Relaxed structures: Ru4SiPd

In Ru4SiPd, every Ru atom was replaced by Ti or Ir. Each began in the structure of Ru4SiPd, and the atoms and the lattice relaxed within its symmetry.

Ti4SiPd (P-6m2), held on the lattice of Ru4SiPd, relaxed in PBE (Quantum ESPRESSO):
{"group": "P-6m2", "cell": {"a": 4.3, "c": 5.281}, "sites": [["Pd", "1f", "2/3", "1/3", 0.5], ["Si", "1a", 0, 0, 0], ["Ti", "1b", 0, 0, 0.5], ["Ti", "1e", "2/3", "1/3", 0], ["Ti", "2h", "1/3", "2/3", 0.2276]]}
